Relaxed structures: Pb2SeTe

Films of Pb2SeTe with (100) faces were cut to different thicknesses. Each has the bulk's composition, and bare surfaces. Indices refer to the conventional cell of the ordered crystal (Pmmn). On the cubic axes of the simpler crystal in which Se and Te aren't told apart, (100) is of the type {110}. The in-plane lattice was held at the bulk's, and all atoms relaxed.

Pb2SeTe (Pmmn), relaxed in HSE06:
{"group": "Pmmn", "origin": 2, "cell": {"a": 4.472, "b": 6.382, "c": 8.964}, "sites": [["Pb", "2b", 0.25, 0.75, 0.1148], ["Pb", "2b", 0.25, 0.75, 0.6399], ["Se", "2a", 0.25, 0.25, 0.1227], ["Te", "2a", 0.25, 0.25, 0.6243]]}

The (100) surface of Pb2SeTe (Pmmn), 4.4 Å film, relaxed in HSE06:
8
Lattice="6.3819 0 0 0 8.9924 0 0 0 15.2117" pbc="T T F"
Te 3.191 3.342 6.454
Pb 0 7.926 6.737
Se 3.191 7.902 6.674
Pb 0 3.312 6.773
Pb 3.191 5.681 8.439
Se 0 1.091 8.537
Pb 3.191 1.066 8.475
Te 0 5.65 8.758

The (100) surface of Pb2SeTe (Pmmn), 4.4 Å film, relaxed in PBEsol:
8
Lattice="6.3094 0 0 0 8.857 0 0 0 15.2117" pbc="T T F"
Te 3.155 3.292 6.416
Se 3.155 7.783 6.621
Pb 0 3.262 6.801
Pb 0 7.806 6.758
Pb 3.155 5.595 8.41
Pb 3.155 1.051 8.454
Se 0 1.074 8.591
Te 0 5.565 8.796

The (100) surface of Pb2SeTe (Pmmn), 4.4 Å film, relaxed in r2SCAN:
8
Lattice="6.3931 0 0 0 8.9801 0 0 0 15.2117" pbc="T T F"
Te 3.197 3.335 6.451
Pb 0 7.915 6.724
Se 3.197 7.892 6.677
Pb 0 3.308 6.764
Pb 3.197 5.672 8.448
Se 0 1.088 8.535
Pb 3.197 1.065 8.487
Te 0 5.645 8.761

The (100) surface of Pb2SeTe (Pmmn), 8.8 Å film, relaxed in HSE06:
16
Lattice="6.3819 0 0 0 8.9924 0 0 0 19.635" pbc="T T F"
Te 3.191 3.33 6.325
Se 3.191 7.893 6.504
Pb 0 3.254 6.635
Pb 0 7.956 6.622
Pb 3.191 5.684 8.318
Pb 3.191 1.036 8.385
Se 0 1.085 8.511
Te 0 5.621 8.586
Te 3.191 3.371 11.049
Se 3.191 7.907 11.124
Pb 0 7.956 11.25
Pb 0 3.309 11.317
Pb 3.191 1.037 13.013
Pb 3.191 5.739 13
Se 0 1.099 13.131
Te 0 5.662 13.31

The (100) surface of Pb2SeTe (Pmmn), 8.8 Å film, relaxed in PBEsol:
16
Lattice="6.3094 0 0 0 8.857 0 0 0 19.635" pbc="T T F"
Te 3.155 3.284 6.366
Se 3.155 7.786 6.519
Pb 0 3.197 6.713
Pb 0 7.851 6.708
Pb 3.155 1.022 8.444
Pb 3.155 5.614 8.363
Se 0 1.081 8.641
Te 0 5.531 8.675
Te 3.155 3.326 10.96
Se 3.155 7.776 10.994
Pb 0 7.835 11.191
Pb 0 3.243 11.272
Pb 3.155 1.006 12.927
Pb 3.155 5.66 12.922
Se 0 1.071 13.116
Te 0 5.573 13.269

The (100) surface of Pb2SeTe (Pmmn), 8.8 Å film, relaxed in r2SCAN:
16
Lattice="6.3931 0 0 0 8.9801 0 0 0 19.635" pbc="T T F"
Te 3.197 3.325 6.317
Se 3.197 7.887 6.499
Pb 0 3.244 6.627
Pb 0 7.955 6.613
Pb 3.197 5.681 8.32
Pb 3.197 1.035 8.393
Se 0 1.085 8.524
Te 0 5.617 8.582
Te 3.197 3.363 11.053
Se 3.197 7.895 11.111
Pb 0 7.945 11.242
Pb 0 3.299 11.315
Pb 3.197 1.025 13.022
Pb 3.197 5.737 13.008
Se 0 1.093 13.136
Te 0 5.655 13.318

The (100) surface of Pb2SeTe (Pmmn), 13.3 Å film, relaxed in HSE06:
24
Lattice="6.3819 0 0 0 8.9924 0 0 0 24.0583" pbc="T T F"
Te 3.191 3.337 6.243
Se 3.191 7.886 6.412
Pb 0 7.949 6.534
Pb 0 3.258 6.552
Pb 3.191 1.028 8.309
Pb 3.191 5.691 8.258
Se 0 1.08 8.435
Te 0 5.626 8.519
Te 3.191 3.362 10.928
Se 3.191 7.897 10.974
Pb 0 3.257 11.143
Pb 0 7.972 11.096
Pb 3.191 5.735 12.915
Pb 3.191 1.021 12.962
Se 0 1.095 13.085
Te 0 5.63 13.13
Te 3.191 3.367 15.539
Se 3.191 7.912 15.623
Pb 0 7.964 15.749
Pb 0 3.302 15.8
Pb 3.191 1.043 17.524
Pb 3.191 5.734 17.506
Se 0 1.106 17.647
Te 0 5.655 17.815

The (100) surface of Pb2SeTe (Pmmn), 13.3 Å film, relaxed in PBEsol:
24
Lattice="6.3094 0 0 0 8.857 0 0 0 24.0583" pbc="T T F"
Te 3.155 3.294 6.332
Se 3.155 7.775 6.472
Pb 0 3.21 6.668
Pb 0 7.841 6.654
Pb 3.155 1.015 8.413
Pb 3.155 5.622 8.357
Se 0 1.076 8.593
Te 0 5.542 8.654
Te 3.155 3.318 10.908
Se 3.155 7.775 10.924
Pb 0 3.196 11.144
Pb 0 7.857 11.099
Pb 3.155 5.661 12.914
Pb 3.155 1 12.96
Se 0 1.082 13.134
Te 0 5.539 13.15
Te 3.155 3.315 15.404
Se 3.155 7.781 15.465
Pb 0 7.842 15.645
Pb 0 3.235 15.701
Pb 3.155 1.016 17.405
Pb 3.155 5.647 17.391
Se 0 1.082 17.586
Te 0 5.563 17.726

The (100) surface of Pb2SeTe (Pmmn), 13.3 Å film, relaxed in r2SCAN:
24
Lattice="6.3931 0 0 0 8.9801 0 0 0 24.0583" pbc="T T F"
Te 3.197 3.332 6.226
Se 3.197 7.879 6.398
Pb 0 3.251 6.538
Pb 0 7.946 6.518
Pb 3.197 1.028 8.307
Pb 3.197 5.686 8.251
Se 0 1.08 8.438
Te 0 5.623 8.512
Te 3.197 3.356 10.925
Se 3.197 7.887 10.962
Pb 0 3.247 11.139
Pb 0 7.965 11.089
Pb 3.197 5.733 12.919
Pb 3.197 1.015 12.97
Se 0 1.093 13.097
Te 0 5.624 13.133
Te 3.197 3.357 15.547
Se 3.197 7.9 15.62
Pb 0 3.294 15.807
Pb 0 7.952 15.752
Pb 3.197 1.034 17.54
Pb 3.197 5.729 17.52
Se 0 1.101 17.661
Te 0 5.648 17.833

The (100) surface of Pb2SeTe (Pmmn), 17.7 Å film, relaxed in HSE06:
32
Lattice="6.3819 0 0 0 8.9924 0 0 0 28.4816" pbc="T T F"
Te 3.191 3.339 6.19
Se 3.191 7.887 6.358
Pb 0 3.258 6.493
Pb 0 7.952 6.479
Pb 3.191 5.694 8.216
Pb 3.191 1.029 8.264
Se 0 1.083 8.387
Te 0 5.626 8.466
Te 3.191 3.365 10.856
Se 3.191 7.889 10.887
Pb 0 7.965 11
Pb 0 3.259 11.05
Pb 3.191 1.011 12.908
Pb 3.191 5.741 12.877
Se 0 1.091 13.019
Te 0 5.633 13.066
Te 3.191 3.359 15.415
Se 3.191 7.901 15.463
Pb 0 3.252 15.605
Pb 0 7.982 15.573
Pb 3.191 5.733 17.431
Pb 3.191 1.027 17.482
Se 0 1.104 17.595
Te 0 5.628 17.625
Te 3.191 3.366 20.016
Se 3.191 7.91 20.095
Pb 0 7.963 20.218
Pb 0 3.299 20.266
Pb 3.191 1.04 22.003
Pb 3.191 5.734 21.989
Se 0 1.105 22.124
Te 0 5.654 22.292

The (100) surface of Pb2SeTe (Pmmn), 17.7 Å film, relaxed in PBEsol:
32
Lattice="6.3094 0 0 0 8.857 0 0 0 28.4816" pbc="T T F"
Te 3.155 3.291 6.317
Se 3.155 7.775 6.459
Pb 0 3.205 6.635
Pb 0 7.845 6.629
Pb 3.155 1.014 8.411
Pb 3.155 5.621 8.354
Se 0 1.078 8.579
Te 0 5.539 8.629
Te 3.155 3.324 10.883
Se 3.155 7.765 10.884
Pb 0 7.848 11.033
Pb 0 3.203 11.083
Pb 3.155 5.666 12.93
Pb 3.155 0.994 12.952
Se 0 1.076 13.097
Te 0 5.547 13.131
Te 3.155 3.31 15.35
Se 3.155 7.781 15.385
Pb 0 7.863 15.529
Pb 0 3.191 15.551
Pb 3.155 1.009 17.449
Pb 3.155 5.654 17.398
Se 0 1.092 17.598
Te 0 5.533 17.599
Te 3.155 3.318 19.853
Se 3.155 7.779 19.903
Pb 0 3.236 20.128
Pb 0 7.843 20.071
Pb 3.155 5.652 21.846
Pb 3.155 1.012 21.852
Se 0 1.082 22.023
Te 0 5.566 22.164

The (100) surface of Pb2SeTe (Pmmn), 17.7 Å film, relaxed in r2SCAN:
32
Lattice="6.3931 0 0 0 8.9801 0 0 0 28.4816" pbc="T T F"
Te 3.197 3.335 6.163
Se 3.197 7.881 6.335
Pb 0 3.252 6.471
Pb 0 7.951 6.454
Pb 3.197 5.691 8.199
Pb 3.197 1.031 8.253
Se 0 1.084 8.381
Te 0 5.625 8.45
Te 3.197 3.361 10.845
Se 3.197 7.88 10.868
Pb 0 3.252 11.039
Pb 0 7.958 10.985
Pb 3.197 1.008 12.907
Pb 3.197 5.739 12.874
Se 0 1.09 13.021
Te 0 5.629 13.065
Te 3.197 3.351 15.416
Se 3.197 7.891 15.461
Pb 0 3.241 15.608
Pb 0 7.972 15.575
Pb 3.197 5.728 17.442
Pb 3.197 1.022 17.497
Se 0 1.1 17.613
Te 0 5.619 17.637
Te 3.197 3.355 20.032
Se 3.197 7.896 20.1
Pb 0 7.949 20.229
Pb 0 3.289 20.282
Pb 3.197 1.029 22.027
Pb 3.197 5.728 22.011
Se 0 1.099 22.146
Te 0 5.645 22.318
